Relaxed structures: Ta2NbSi6

Hydrostatic pressure was applied to Ta2NbSi6. The atoms and the lattice relaxed at each pressure.

Ta2NbSi6 (C222), at 2.5 GPa, relaxed in PBE (VASP):
{"group": "C222", "cell": {"a": 4.783, "b": 8.289, "c": 6.576}, "sites": [["Nb", "2c", 0, 0.5, 0.5], ["Si", "4h", 0, 0.1592, 0.5], ["Si", "8l", 0.2389, 0.079, 0.1673], ["Ta", "4k", 0.25, 0.25, 0.8345]]}

Ta2NbSi6 (C222), at 5 GPa, relaxed in PBE (VASP):
{"group": "C222", "cell": {"a": 4.761, "b": 8.25, "c": 6.553}, "sites": [["Nb", "2c", 0, 0.5, 0.5], ["Si", "4h", 0, 0.1592, 0.5], ["Si", "8l", 0.2389, 0.079, 0.1673], ["Ta", "4k", 0.25, 0.25, 0.8344]]}

Ta2NbSi6 (C222), at 7.5 GPa, relaxed in PBE (VASP):
{"group": "C222", "cell": {"a": 4.74, "b": 8.214, "c": 6.532}, "sites": [["Nb", "2c", 0, 0.5, 0.5], ["Si", "4h", 0, 0.1592, 0.5], ["Si", "8l", 0.239, 0.079, 0.1673], ["Ta", "4k", 0.25, 0.25, 0.8344]]}
